Relaxed structures from a DFT study of S on O's site in WO3 (P21/c)

They can include metastable forms and reference structures, such as a clean host or a free molecule. Learned potentials proposed many of the starting structures, and made any amorphous part.

A periodic cell (O119SW40, charge +4), relaxed in r2SCAN:
160
Lattice="5.0934 -10.3897 7.7434 -10.3788 -5.1948 -7.7494 5.4774 -10.3897 -7.7316" pbc="T T T"
W -3.677 -14.293 -13.904
O -6.356 -11.336 -11.563
O -1.044 -16.617 -11.54
S -2.177 -14.324 -10.83
O -2.526 -12.931 -10.094
O -5.37 -13.234 -9.999
O -2.627 -17.916 -9.899
W 1.563 -14.2 -9.945
O 0.011 -13.203 -9.925
O 0.026 -18.5 -9.846
O 0.478 -15.845 -9.482
O -2.084 -15.215 -9.477
O -2.252 -10.28 -9.485
W -1.101 -21.938 -9.403
O -2.215 -20.534 -9.419
W -0.899 -17.027 -9.45
O -4.84 -15.877 -9.443
W -4.091 -14.292 -9.43
W -0.99 -11.56 -9.394
W -6.425 -11.51 -9.419
O -4.846 -10.624 -9.448
O 0.504 -10.583 -9.366
O -7.526 -10.112 -9.402
O 1.539 -19.209 -7.795
O 1.48 -14.004 -7.807
O -3.776 -8.813 -7.806
O -1.128 -22.402 -7.71
O -1.14 -17.179 -7.717
O -3.809 -13.836 -7.721
O -6.448 -12 -7.73
O -1.142 -12.029 -7.708
O 4.185 -11.945 -7.691
O -6.519 -6.791 -7.703
O -0.079 -20.591 -6.066
W 1.447 -19.593 -6.08
O -2.72 -15.762 -6.061
O 2.586 -15.786 -6.053
O -0.109 -15.382 -6.056
W 1.422 -14.4 -6.099
O 2.615 -10.557 -6.059
O -5.37 -10.188 -6.061
O -0.077 -10.195 -6.072
W -3.832 -9.206 -6.098
W 1.434 -9.174 -6.088
O -5.401 -5.004 -6.05
O 2.608 -20.979 -6.033
O 5.176 -15.383 -6.031
O -2.679 -10.59 -6.05
O 5.228 -10.124 -5.929
O -8.013 -5.293 -5.925
W -3.873 -14.412 -5.825
O -2.348 -18.369 -5.594
O 0.346 -17.986 -5.588
O -2.33 -13.175 -5.557
O 2.945 -13.172 -5.575
O -4.956 -12.776 -5.552
O 0.364 -12.798 -5.573
O 5.62 -12.761 -5.556
O -7.654 -7.956 -5.602
O -2.345 -7.985 -5.561
O 2.957 -7.967 -5.551
O -4.967 -7.599 -5.591
O 0.35 -7.597 -5.555
W -6.469 -6.603 -5.55
O 2.895 -23.539 -5.494
O 0.359 -23.181 -5.493
W -1.196 -22.147 -5.523
O 2.94 -18.375 -5.545
W -1.164 -16.999 -5.549
W 4.099 -16.985 -5.513
W -1.146 -11.79 -5.539
W 4.087 -11.781 -5.518
W -6.482 -11.749 -5.543
W -1.173 -6.597 -5.526
O 1.371 -19.784 -3.922
O 1.38 -14.679 -3.919
O -3.893 -14.649 -3.94
O 6.688 -14.566 -3.901
O -3.862 -9.453 -3.914
O 1.398 -9.406 -3.917
O -3.875 -4.21 -3.922
O 4.124 -21.771 -3.808
O -1.261 -16.604 -3.838
O 4.053 -16.576 -3.807
O -6.523 -11.352 -3.833
O -1.185 -11.408 -3.823
O 4.007 -11.393 -3.795
O -1.233 -6.193 -3.819
W 1.325 -19.385 -2.212
W 6.672 -19.367 -2.205
O -0.22 -18.423 -2.156
O 5.098 -18.409 -2.178
O -2.878 -17.991 -2.173
O 2.498 -18.01 -2.158
O 7.777 -17.946 -2.196
W 1.281 -14.497 -2.187
W -3.964 -14.153 -2.182
W 6.602 -14.141 -2.2
O -0.206 -13.299 -2.169
O -5.484 -13.207 -2.225
O 5.058 -13.196 -2.192
O -2.811 -12.787 -2.218
O 2.366 -12.82 -2.151
W -3.764 -9.183 -2.19
W 1.35 -8.972 -2.219
O -0.22 -8.048 -2.177
O -2.822 -7.606 -2.194
O 2.454 -7.543 -2.203
W 1.203 -3.888 -2.209
O -0.248 -2.828 -2.215
O -2.797 -2.39 -2.167
O 8.173 -20.549 -1.691
W -1.45 -16.907 -1.694
W 4.082 -16.843 -1.667
O 0.235 -15.908 -1.737
O -5.006 -15.809 -1.747
O 5.556 -15.791 -1.694
O -2.414 -15.377 -1.729
O 2.877 -15.401 -1.713
W 3.742 -11.768 -1.715
W -1.114 -11.742 -1.687
O -4.996 -10.637 -1.698
O 0.301 -10.65 -1.679
O -2.343 -10.234 -1.746
O 2.874 -10.171 -1.696
W -1.329 -6.464 -1.671
O 0.258 -5.459 -1.714
O -2.408 -5.005 -1.693
O 1.281 -14.038 -0.064
O 6.557 -13.97 -0.06
O -4.004 -13.939 -0.138
O 1.294 -8.767 -0.062
O 1.224 -3.58 -0.062
O 6.601 -19.131 -0.047
O 3.98 -17.21 0.041
O -1.324 -12.053 0.026
O 3.886 -12.034 0.016
O -1.345 -6.834 0.036
W 1.227 -14.419 1.649
W 6.506 -14.372 1.648
W 1.251 -9.163 1.645
W 1.204 -3.982 1.649
O 2.394 -15.797 1.694
O 7.69 -15.763 1.69
O 4.997 -15.389 1.692
O 2.407 -10.565 1.675
O -0.275 -10.197 1.687
O 5.003 -10.177 1.679
O 2.394 -5.359 1.684
O 5.428 -12.776 2.15
O 2.739 -13.191 2.167
O 0.136 -12.811 2.154
W -1.336 -11.754 2.208
W 3.882 -11.805 2.192
O 2.743 -7.963 2.173
O 0.146 -7.595 2.173
O 6.454 -14.613 3.824
O 1.216 -9.406 3.829
O 3.85 -11.376 3.896
W 3.826 -11.573 6.071

A periodic cell (O47SW16, charge +4), relaxed in r2SCAN:
64
Lattice="0 -10.3897 0 10.5708 0 0.0118 5.0934 -5.1948 7.7434" pbc="T T T"
O 6.593 -3.428 0.043
O 4.028 -1.656 0.017
O 9.175 -1.573 0.021
O 9.359 -6.88 0.075
O 2.384 -10.496 1.545
W 1.218 -9.141 1.488
W 6.477 -9.135 1.633
W 1.176 -3.972 1.628
O 7.702 -10.521 1.716
O 4.993 -10.19 1.666
O 10.32 -10.154 1.681
O 7.699 -5.397 1.657
O 2.423 -5.341 1.698
O 10.284 -5.063 1.714
O 5.034 -4.962 1.705
W 6.568 -4.07 1.906
W 3.928 -1.446 1.925
O 2.713 -7.976 2.121
O 5.418 -7.555 2.076
O 2.725 -2.761 2.063
O 10.683 -2.394 2.067
W 9.15 -11.74 2.173
O 8.052 -7.958 2.153
W 3.852 -6.564 2.172
O 8.006 -2.77 2.224
W 9.268 -6.649 2.255
O 5.381 -2.389 2.319
O 10.762 -7.674 2.388
O 3.548 -11.175 3.79
O 6.444 -9.326 3.799
O 6.553 -4.336 3.828
O 11.79 -4.128 3.8
O 9.205 -11.36 3.884
O 3.874 -6.215 3.885
O 9.081 -6.161 3.949
S 3.025 -9.71 4.211
O 4.883 -13.234 5.391
O 10.181 -13.195 5.543
O 7.578 -12.813 5.489
W 6.433 -8.98 5.515
O 10.146 -8.026 5.52
O 12.838 -7.661 5.522
W 11.732 -3.773 5.513
O 12.875 -12.738 5.619
O 4.905 -7.991 5.611
O 7.579 -7.572 5.587
W 6.473 -3.835 5.554
O 13.393 -10.124 5.826
O 5.351 -10.668 5.942
W 9.125 -11.593 6.004
O 10.738 -10.581 5.953
O 7.968 -10.211 5.956
W 11.599 -8.899 6.03
W 9.09 -6.359 5.99
O 10.596 -5.397 5.973
O 13.194 -5.031 5.975
W 14.519 -11.794 6.11
W 14.39 -6.396 6.058
O 5.335 -5.369 6.055
O 7.94 -4.976 6.141
O 6.28 -13.81 7.562
O 6.353 -8.873 7.647
O 11.657 -14.002 7.658
O 9.068 -11.937 7.711

A periodic cell (O47SW16, charge +1, atomic moments summing to 0.7 μB), relaxed in r2SCAN:
64
Lattice="0 -10.3897 0 10.5708 0 0.0118 5.0934 -5.1948 7.7434" pbc="T T T"
O 9.382 -6.878 0.08
O 4.097 -1.663 0.067
O 6.589 -3.495 0.158
O 2.45 -10.615 1.483
O 10.284 -10.181 1.511
W 1.261 -9.272 1.582
W 6.423 -9.023 1.736
W 3.718 -6.598 1.737
O 7.699 -5.446 1.723
O 4.991 -4.995 1.7
W 11.701 -3.827 1.745
W 9.019 -1.385 1.74
O 7.648 -10.555 1.813
O 5.013 -10.179 1.751
O 2.357 -5.361 1.788
O 10.295 -5.001 1.771
W 6.523 -4.129 1.998
O 5.406 -7.517 2.115
O 10.693 -2.318 2.131
W 3.973 -11.804 2.222
O 2.761 -8.065 2.172
O 8.084 -8.007 2.186
O 10.798 -7.658 2.23
W 9.296 -6.65 2.233
O 2.771 -2.783 2.172
O 8.065 -2.828 2.245
O 5.467 -2.405 2.312
O 3.796 -11.345 3.926
O 9.244 -11.237 3.908
S 11.795 -10.107 3.927
O 6.435 -9.272 3.865
O 9.192 -6.254 3.945
O 3.871 -6.146 3.867
O 6.506 -4.337 3.881
O 11.728 -4.077 3.875
O 7.58 -12.764 5.442
O 4.929 -13.247 5.529
W 11.686 -14.141 5.603
W 6.397 -8.95 5.593
O 10.233 -8.098 5.61
O 12.833 -7.572 5.593
W 3.846 -6.274 5.622
O 10.149 -13.164 5.661
O 12.852 -12.732 5.667
W 9.134 -11.449 5.666
O 4.851 -7.98 5.653
O 7.575 -7.553 5.657
W 6.673 -3.885 5.693
O 5.345 -10.598 6.024
O 7.902 -10.16 6.032
O 10.647 -5.411 6.04
O 13.218 -4.958 6.016
W 14.558 -11.802 6.084
W 11.947 -9.024 6.112
W 9.285 -6.614 6.072
O 5.349 -5.391 6.072
O 8.024 -4.999 6.05
O 10.585 -10.584 6.279
O 13.315 -10.172 6.252
O 6.428 -13.861 7.609
O 11.662 -13.984 7.743
O 8.857 -12.025 7.735
O 6.353 -8.782 7.741
O 14.155 -6.835 7.739

A periodic cell (O47SW16, charge +3, atomic moments summing to 0.7 μB), relaxed in r2SCAN:
64
Lattice="0 -10.3897 0 10.5708 0 0.0118 5.0934 -5.1948 7.7434" pbc="T T T"
O 4.051 -1.645 0.042
O 3.764 -6.884 0.086
O 6.635 -3.392 0.092
O 9.215 -1.525 0.087
W 1.341 -9.134 1.515
O 2.494 -10.51 1.572
O 7.749 -5.348 1.63
O 5.105 -10.239 1.687
W 6.492 -9.077 1.67
O 5.055 -5.024 1.694
O 10.324 -4.97 1.672
W 1.192 -3.863 1.659
O 7.8 -10.5 1.838
O 2.435 -5.369 1.817
O 10.44 -10.096 1.9
W 6.528 -4.06 1.899
O 10.772 -2.328 2.05
O 8.09 -7.924 2.141
O 5.413 -7.582 2.054
O 10.835 -7.521 2.13
W 3.971 -11.788 2.209
W 3.783 -6.57 2.238
W 9.274 -6.566 2.194
O 2.795 -2.764 2.153
W 9.133 -11.73 2.252
O 8.091 -2.788 2.298
O 5.479 -2.425 2.302
O 2.719 -8.058 2.392
O 6.486 -9.311 3.823
O 6.56 -4.394 3.826
O 11.727 -4.125 3.82
O 3.83 -11.336 3.902
O 3.956 -6.211 3.939
O 9.187 -6.191 3.919
O 9.303 -11.428 3.988
S 10.255 -8.969 4.27
O 4.908 -13.293 5.428
O 7.58 -12.82 5.463
W 6.47 -8.988 5.543
W 6.509 -3.833 5.538
W 11.741 -3.81 5.544
O 12.882 -12.783 5.579
O 10.175 -8.075 5.613
O 4.909 -8.025 5.649
O 12.869 -7.652 5.568
O 7.618 -7.569 5.573
O 10.185 -13.218 5.682
W 3.963 -11.769 6.016
O 5.356 -10.638 5.983
O 7.953 -10.247 5.981
O 10.653 -5.432 6.018
O 13.257 -5.034 5.962
O 13.266 -10.251 6.065
W 11.946 -9.067 6.099
W 9.099 -6.35 6.107
W 14.464 -6.385 6.11
O 5.405 -5.412 6.115
W 9.146 -11.627 6.159
O 7.981 -4.948 6.158
O 10.634 -10.613 6.377
O 6.358 -13.872 7.575
O 11.747 -14.038 7.687
O 14.447 -12.056 7.744
O 6.464 -8.832 7.674

A periodic cell (O119SW40, charge +6), relaxed in r2SCAN:
160
Lattice="5.0934 -10.3897 7.7434 -10.3788 -5.1948 -7.7494 5.4774 -10.3897 -7.7316" pbc="T T T"
W -3.879 -14.144 -13.878
O -3.4 -15.604 -12.53
S -4.223 -16.842 -12.045
O -0.915 -16.631 -11.573
O -6.355 -11.396 -11.576
W 1.573 -14.224 -9.963
O 0.054 -18.42 -9.866
O -2.552 -18.058 -9.861
O -5.186 -13.307 -9.909
O 0.045 -13.222 -9.902
O -2.568 -12.865 -9.889
O -2.273 -15.456 -9.543
O -4.79 -10.655 -9.459
W -1.054 -22.005 -9.379
O -2.223 -20.628 -9.403
W -1.008 -16.856 -9.4
O -4.793 -15.831 -9.427
O 0.448 -15.793 -9.393
W -6.299 -11.653 -9.394
W -1.002 -11.641 -9.368
O 0.492 -10.627 -9.404
O -7.48 -10.274 -9.411
O -2.193 -10.26 -9.439
W -3.676 -14.153 -9.326
O 1.555 -19.243 -7.756
O 1.551 -13.971 -7.765
O 4.088 -12.149 -7.774
O -1.102 -22.415 -7.661
O -1.129 -17.182 -7.683
O -6.313 -12.065 -7.684
O -1.073 -12.066 -7.663
O -3.707 -8.881 -7.745
O -3.683 -13.849 -7.593
O -6.421 -6.742 -7.624
O 5.132 -10.056 -6.462
O -0.074 -15.395 -6.072
W 1.407 -14.401 -6.075
W -3.757 -9.341 -6.055
O -5.487 -4.972 -6.08
O 2.602 -21.062 -5.992
O -0.071 -20.604 -6.035
W 1.434 -19.603 -6.05
O -2.671 -15.832 -5.995
O 2.625 -15.795 -6.028
O 5.253 -15.323 -5.974
W 3.878 -11.728 -6.044
O -2.638 -10.731 -6.034
O 2.53 -10.618 -6.009
O -5.326 -10.236 -6.023
O -0.081 -10.17 -6.04
W 1.283 -8.989 -6.036
W -3.826 -14.49 -5.697
W -1.401 -22.045 -5.558
O -2.285 -18.436 -5.569
O 0.423 -17.996 -5.594
O 5.846 -12.505 -5.603
O 2.984 -8.041 -5.559
O -7.548 -7.924 -5.594
O 0.361 -7.486 -5.603
O 2.952 -23.748 -5.507
O 0.351 -23.14 -5.519
O 3.019 -18.418 -5.546
W -1.141 -17.055 -5.524
W 4.057 -16.949 -5.523
O 3.083 -13.212 -5.514
O 0.492 -12.774 -5.536
W -6.399 -11.873 -5.512
W -1.097 -11.847 -5.486
O -2.251 -8.07 -5.538
O -4.742 -7.639 -5.486
W -6.213 -6.701 -5.528
W -1.328 -6.531 -5.535
O -2.208 -13.267 -5.429
O -4.837 -12.812 -5.45
O 4.67 -11.181 -4.14
O 1.411 -19.794 -3.902
O -3.886 -14.755 -3.855
O 1.425 -14.647 -3.923
O 6.743 -14.544 -3.917
O -3.834 -9.477 -3.9
O 1.372 -9.39 -3.93
O -3.914 -4.261 -3.938
O 4.05 -21.862 -3.82
O -1.161 -16.647 -3.818
O 4.065 -16.587 -3.813
O -6.508 -11.439 -3.813
O -1.114 -11.379 -3.8
O -1.259 -6.188 -3.825
O -2.727 -12.819 -2.274
O 2.58 -12.807 -2.261
O -2.743 -2.453 -2.258
W 1.405 -19.438 -2.181
W 6.64 -19.398 -2.19
O 2.539 -18.023 -2.154
W 1.4 -14.22 -2.227
W 6.661 -14.24 -2.173
O -0.124 -13.212 -2.167
O 5.124 -13.198 -2.181
W -3.876 -9.05 -2.196
W 1.37 -9.01 -2.211
O -2.743 -7.652 -2.166
O 2.559 -7.661 -2.163
W 1.409 -3.843 -2.184
O -0.124 -2.815 -2.164
O -0.13 -18.424 -2.061
O 5.13 -18.403 -2.15
O -2.714 -18.042 -2.136
O 7.836 -18.043 -2.14
W -3.85 -14.169 -2.086
O -5.392 -13.238 -2.13
O -0.143 -8.016 -2.144
O 2.923 -10.264 -1.797
O 8.183 -20.642 -1.699
O 0.298 -15.803 -1.676
O 5.567 -15.818 -1.698
O -2.381 -15.439 -1.727
O 2.89 -15.397 -1.677
O -5.009 -10.634 -1.69
O -2.379 -10.251 -1.686
O 0.282 -5.419 -1.697
O -2.423 -5.045 -1.694
W -1.198 -16.833 -1.633
W 4.033 -16.81 -1.639
O -5.005 -15.82 -1.623
W 4.048 -11.652 -1.61
W -1.174 -11.611 -1.64
O 0.329 -10.625 -1.617
W -1.233 -6.414 -1.641
O -3.773 -13.904 -0.092
O 6.593 -19.171 -0.019
O 1.327 -13.967 -0.024
O 6.546 -13.981 -0.023
O 1.336 -8.832 -0.024
O 1.346 -3.615 -0.018
O 3.957 -17.191 0.072
O -1.337 -12.08 0.051
O 3.94 -12.02 0.095
O -1.284 -6.793 0.071
O 2.308 -15.827 1.717
O 7.606 -15.789 1.742
O 4.952 -15.335 1.728
W 1.147 -14.341 1.674
W 6.375 -14.239 1.703
O -0.268 -10.23 1.716
O 5.042 -10.179 1.706
W 1.132 -9.102 1.695
O 2.463 -5.444 1.675
W 1.352 -4.069 1.678
O 2.396 -10.624 1.766
W 3.761 -11.745 2.15
O 0.208 -7.554 2.148
O 2.791 -13.244 2.215
O 0.167 -12.802 2.161
O 5.454 -12.712 2.161
W -1.454 -11.846 2.212
O 2.828 -8.056 2.169
O 6.52 -14.587 3.839
O 1.221 -9.411 3.832
O 3.916 -11.343 3.913
W 3.893 -11.587 5.834

A periodic cell (O119SW40, charge +6), relaxed in r2SCAN:
160
Lattice="5.0934 -10.3897 7.7434 -10.3788 -5.1948 -7.7494 5.4774 -10.3897 -7.7316" pbc="T T T"
O -5.001 -15.363 -13.747
O -2.502 -15.556 -13.081
S -1.704 -15.153 -11.761
O -1.022 -16.544 -11.628
O -6.383 -11.271 -11.584
O -2.824 -15.298 -10.703
O -5.291 -13.194 -10.054
O 0.019 -13.148 -9.972
O 0.106 -18.52 -9.949
O -2.603 -17.884 -9.892
W 1.525 -14.203 -9.944
O -2.593 -12.835 -9.912
O 0.089 -15.7 -9.472
W -3.856 -14.035 -9.49
O -4.862 -10.595 -9.463
O -2.25 -10.243 -9.451
W -1.083 -21.926 -9.406
O -2.198 -20.51 -9.423
W -0.916 -17.206 -9.43
W -1.008 -11.591 -9.395
W -6.426 -11.532 -9.427
O -7.57 -10.169 -9.393
O -4.797 -15.741 -9.313
O 1.538 -19.196 -7.818
O 1.475 -13.985 -7.803
O -3.745 -8.818 -7.796
O -6.453 -6.82 -7.767
O -1.155 -22.369 -7.707
O -1.085 -17.35 -7.678
O -3.732 -13.85 -7.724
O -1.076 -12.055 -7.704
O -6.407 -12.016 -7.74
O 4.214 -11.989 -7.684
W 1.323 -24.453 -6.147
O 2.637 -20.987 -6.099
O -0.071 -20.576 -6.072
W 1.475 -19.624 -6.114
O -2.677 -15.774 -6.105
O 2.631 -15.778 -6.083
O -0.061 -15.402 -6.067
O 5.22 -15.41 -6.057
W 1.443 -14.384 -6.098
O -2.611 -10.665 -6.116
O 2.712 -10.532 -6.071
O -5.311 -10.212 -6.069
O -0.013 -10.223 -6.068
W -3.738 -9.286 -6.107
W 1.481 -9.191 -6.09
O -5.427 -5.001 -6.067
W -6.326 -6.746 -5.982
W -3.848 -14.427 -5.826
O 0.319 -23.112 -5.575
W -1.387 -21.989 -5.561
O -2.332 -18.368 -5.561
O 2.953 -18.387 -5.554
O 0.371 -17.99 -5.568
W -1.138 -17.037 -5.633
O 2.998 -13.165 -5.558
O -4.91 -12.788 -5.568
W -6.444 -11.748 -5.553
O -2.302 -8.029 -5.557
O -7.599 -7.944 -5.635
O -4.874 -7.638 -5.593
O 2.903 -23.506 -5.54
W 4.062 -16.969 -5.53
O -2.268 -13.208 -5.525
O 0.435 -12.815 -5.537
O 5.669 -12.788 -5.537
W -1.097 -11.825 -5.525
W 4.141 -11.785 -5.509
O 2.964 -7.943 -5.527
O 0.377 -7.597 -5.536
W -1.146 -6.627 -5.519
O 1.418 -19.807 -3.931
O -1.225 -16.551 -3.865
O -3.865 -14.673 -3.937
O 1.504 -14.667 -3.915
O 6.715 -14.556 -3.905
O -3.776 -9.549 -3.937
O 1.424 -9.427 -3.925
O -3.917 -4.27 -3.913
O 4.083 -21.74 -3.827
O 4.045 -16.572 -3.826
O -6.492 -11.361 -3.845
O -1.144 -11.406 -3.823
O 4.111 -11.332 -3.807
O -1.233 -6.176 -3.83
W 1.367 -19.434 -2.223
W 6.723 -19.405 -2.207
O -0.174 -18.404 -2.175
O 5.141 -18.389 -2.184
O -2.804 -17.997 -2.217
O 2.521 -18.004 -2.153
O 7.817 -17.968 -2.198
W 1.543 -14.28 -2.211
W -3.95 -14.154 -2.188
W 6.574 -14.21 -2.199
O -0.116 -13.3 -2.188
O -5.45 -13.191 -2.218
O 5.125 -13.146 -2.192
O -2.749 -12.826 -2.233
O 2.538 -12.783 -2.201
W -3.654 -9.236 -2.215
W 1.346 -8.981 -2.235
O -0.176 -8.005 -2.204
O -2.745 -7.686 -2.245
O 2.509 -7.588 -2.22
W 1.305 -3.783 -2.226
O -0.218 -2.783 -2.226
O -2.786 -2.452 -2.186
W -1.229 -16.758 -1.96
O 5.552 -20.943 -1.652
O 8.145 -20.601 -1.67
W 4.081 -16.919 -1.664
O -5.021 -15.777 -1.709
O 0.281 -15.83 -1.741
O 5.56 -15.769 -1.717
O -2.403 -15.41 -1.734
O 2.917 -15.417 -1.663
W -1.047 -11.797 -1.678
O -4.987 -10.634 -1.692
O 0.332 -10.643 -1.667
O -2.298 -10.296 -1.707
O 2.889 -10.164 -1.682
W -1.291 -6.419 -1.664
O 0.182 -5.367 -1.693
O -2.582 -5.121 -1.669
W 4.026 -11.55 -1.649
O -3.941 -13.894 -0.137
O 1.298 -8.731 -0.063
O 1.261 -3.555 -0.063
O 6.626 -19.129 -0.041
O 4.026 -17.245 0.048
O 1.321 -14.011 -0.035
O 6.55 -13.904 -0.038
O -1.248 -12.113 0.031
O 3.936 -12.002 0.042
O -1.327 -6.857 0.032
W 1.224 -9.066 1.647
W 1.214 -3.991 1.638
O 2.386 -15.825 1.681
O 7.625 -15.718 1.695
O 4.971 -15.367 1.668
W 1.265 -14.429 1.667
W 6.364 -14.227 1.674
O 2.395 -10.564 1.673
O -0.243 -10.197 1.67
O 5.031 -10.176 1.693
O 2.447 -5.345 1.685
O 2.779 -7.975 2.15
O 2.744 -13.209 2.208
O 0.156 -12.823 2.208
O 5.409 -12.718 2.164
W -1.285 -11.736 2.206
W 3.764 -11.72 2.198
O 0.161 -7.589 2.173
O 6.457 -14.594 3.813
O 1.243 -9.416 3.823
O 3.813 -11.328 3.9
W 3.86 -11.61 6.086

A periodic cell (O47SW16, charge +6), relaxed in r2SCAN:
64
Lattice="0 -10.3897 0 10.5708 0 0.0118 5.0934 -5.1948 7.7434" pbc="T T T"
O 3.831 -6.927 0.006
O 9.199 -1.694 0.018
O 4.048 -1.611 0.02
O 6.589 -3.301 0.088
O 10.314 -10.168 1.495
W 1.118 -9.037 1.52
W 6.53 -9.269 1.632
O 7.699 -5.271 1.595
O 5.112 -5.012 1.605
W 1.273 -4.09 1.634
O 7.752 -10.603 1.726
O 2.389 -10.396 1.658
O 2.377 -5.602 1.739
O 5.058 -10.363 1.764
O 10.317 -5.046 1.758
W 6.61 -3.755 2.049
O 2.714 -2.787 2.044
O 7.894 -7.912 2.053
O 5.177 -7.79 2.058
O 10.715 -2.445 2.081
W 3.743 -11.681 2.178
W 9.339 -11.702 2.211
O 10.616 -7.626 2.184
W 9.013 -6.489 2.173
W 4.105 -6.353 2.158
O 5.353 -2.489 2.314
O 8.06 -2.736 2.363
O 2.29 -8.231 3.044
O 6.55 -9.359 3.796
O 11.858 -4.172 3.811
O 3.679 -11.395 3.898
O 9.396 -11.305 3.907
O 8.987 -6.192 3.899
O 4.036 -6.116 3.901
O 6.526 -4.426 3.86
S 12.035 -7.406 4.096
O 10.973 -8.466 4.644
O 4.899 -13.304 5.431
O 7.577 -12.845 5.388
O 12.955 -7.659 5.405
W 6.5 -9.044 5.503
W 11.752 -3.863 5.529
O 10.21 -13.24 5.561
O 5.046 -7.959 5.57
O 7.835 -7.729 5.594
W 6.433 -3.868 5.584
O 12.868 -12.814 5.668
O 10.676 -5.604 5.839
O 5.347 -10.653 5.883
W 14.508 -11.77 6.036
O 7.962 -10.327 5.975
O 13.291 -5.077 5.989
W 9.017 -11.777 6.051
W 14.514 -6.4 6.104
W 9.011 -6.307 6.09
O 13.33 -10.183 6.177
O 5.462 -5.389 6.244
O 10.635 -10.583 6.264
W 11.827 -9.289 6.25
O 8.008 -4.868 6.255
O 11.608 -14.18 7.647
O 6.423 -13.69 7.612
O 14.468 -12.038 7.749
O 6.424 -8.975 7.659

A periodic cell (O119SW40, charge +6), relaxed in r2SCAN:
160
Lattice="5.0934 -10.3897 7.7434 -10.3788 -5.1948 -7.7494 5.4774 -10.3897 -7.7316" pbc="T T T"
W -3.779 -14.35 -13.86
O -2.562 -13.332 -12.452
O -6.336 -11.356 -11.566
O -1.007 -16.592 -11.511
S -3.423 -12.563 -11.397
O -4.461 -13.698 -10.967
O -2.592 -12.8 -10.068
O 0.08 -18.487 -9.867
O -2.592 -17.936 -9.925
W 1.507 -14.157 -9.941
O -0.027 -13.167 -9.915
O -4.815 -10.735 -9.545
O -2.231 -10.212 -9.464
W -1.086 -21.906 -9.397
O -2.218 -20.511 -9.422
W -0.873 -17.029 -9.43
O -4.866 -15.783 -9.358
O 0.461 -15.809 -9.413
O -2.15 -15.392 -9.379
W -0.971 -11.514 -9.384
W -6.502 -11.416 -9.411
W -3.658 -14.526 -9.318
O -7.522 -10.008 -9.324
O 1.582 -19.227 -7.77
O 1.487 -13.976 -7.787
O -3.752 -8.78 -7.808
O -1.184 -22.352 -7.703
O -1.109 -17.261 -7.703
O -3.834 -13.807 -7.706
O -1.14 -11.998 -7.707
O 4.109 -11.98 -7.679
O -6.414 -11.942 -7.732
O -6.552 -6.814 -7.684
O -0.09 -20.56 -6.059
W 1.435 -19.6 -6.062
O -0.139 -15.378 -6.087
W 1.406 -14.406 -6.092
O -2.679 -10.562 -6.05
O 2.575 -10.574 -6.051
O -0.106 -10.167 -6.053
O -5.351 -10.083 -6.051
W 1.414 -9.178 -6.089
W -3.705 -9.088 -6.087
O -5.417 -5.027 -6.083
O 2.548 -21.117 -6.004
O 2.556 -15.804 -6.039
O -2.729 -15.75 -6.042
O 5.168 -15.375 -6.035
O 5.153 -10.152 -6.025
O -8.023 -5.242 -5.896
W -3.89 -14.415 -5.754
O 0.298 -23.132 -5.632
W -1.298 -22.104 -5.553
O 2.98 -18.424 -5.558
O -2.357 -18.344 -5.563
O 0.366 -17.988 -5.587
O 0.35 -12.793 -5.568
W -6.331 -11.547 -5.552
O -7.69 -7.923 -5.552
O -2.328 -7.926 -5.571
O -4.969 -7.588 -5.562
W -1.136 -16.977 -5.543
W 4.091 -16.987 -5.519
O -2.345 -13.154 -5.538
O 2.915 -13.216 -5.504
O 5.581 -12.758 -5.542
O -4.935 -12.719 -5.544
W -1.156 -11.787 -5.511
W 4.032 -11.818 -5.496
O 2.92 -7.961 -5.533
O 0.34 -7.567 -5.546
W -6.47 -6.596 -5.498
W -1.11 -6.487 -5.522
O 1.395 -19.77 -3.923
O 1.319 -14.694 -3.9
O -3.919 -14.633 -3.896
O 6.665 -14.569 -3.903
O -3.823 -9.446 -3.918
O 1.412 -9.403 -3.895
O -3.946 -4.198 -3.908
O 4.113 -21.652 -3.821
O -1.218 -16.595 -3.836
O 4.043 -16.58 -3.814
O -1.174 -11.402 -3.795
O 4.003 -11.372 -3.791
O -6.465 -11.266 -3.828
O -1.194 -6.138 -3.811
W 1.338 -19.376 -2.207
W 6.682 -19.318 -2.21
O 5.094 -18.383 -2.173
O -2.899 -17.954 -2.188
O 2.471 -17.98 -2.166
O 7.785 -17.903 -2.221
W 1.27 -14.492 -2.168
W 6.621 -14.135 -2.21
O -5.473 -13.187 -2.162
O 5.091 -13.147 -2.182
O -2.797 -12.787 -2.171
O 2.383 -12.827 -2.15
W -3.739 -9.162 -2.2
W 1.399 -8.982 -2.201
O -0.068 -7.942 -2.157
O -2.736 -7.622 -2.202
O 2.719 -7.649 -2.224
W 1.161 -3.808 -2.199
O -0.295 -2.781 -2.232
O -2.831 -2.362 -2.179
O -0.233 -18.445 -2.129
W -3.958 -14.146 -2.109
O -0.197 -13.264 -2.124
O 8.159 -20.504 -1.659
W -1.444 -16.909 -1.661
W 4.079 -16.818 -1.663
O 0.226 -15.898 -1.688
O -5.031 -15.786 -1.67
O 5.543 -15.757 -1.68
O -2.417 -15.381 -1.717
O 2.868 -15.383 -1.715
W 3.754 -11.783 -1.683
W -1.11 -11.718 -1.653
O -4.987 -10.609 -1.679
O -2.344 -10.241 -1.731
W -1.322 -6.4 -1.655
O 0.264 -5.395 -1.665
O -2.427 -4.986 -1.695
O 5.609 -20.935 -1.618
O 0.294 -10.587 -1.636
O 2.864 -10.203 -1.648
O -3.926 -13.921 -0.072
O 6.596 -19.106 -0.036
O 3.967 -17.175 0.045
O 1.272 -14.013 -0.036
O 6.568 -13.907 -0.041
O 3.876 -12.066 0.045
O 1.403 -8.651 -0.042
O -1.351 -6.811 0.043
O 1.204 -3.52 -0.045
O -1.345 -12.021 0.074
O 2.384 -15.752 1.731
O 7.655 -15.725 1.721
O 4.991 -15.333 1.683
W 1.18 -14.409 1.672
W 6.499 -14.255 1.666
O 2.397 -10.527 1.666
O -0.226 -10.078 1.697
O 4.986 -10.142 1.694
W 1.473 -8.946 1.681
O 2.399 -5.335 1.685
W 1.191 -3.966 1.656
O 2.66 -13.134 2.232
O -0.011 -12.827 2.152
O 5.388 -12.746 2.17
W 3.812 -11.766 2.217
W -1.195 -11.461 2.158
O 2.842 -7.903 2.18
O 0.172 -7.559 2.176
O 6.427 -14.589 3.847
O 1.243 -9.365 3.824
O 3.822 -11.315 3.912
W 3.789 -11.543 6.1
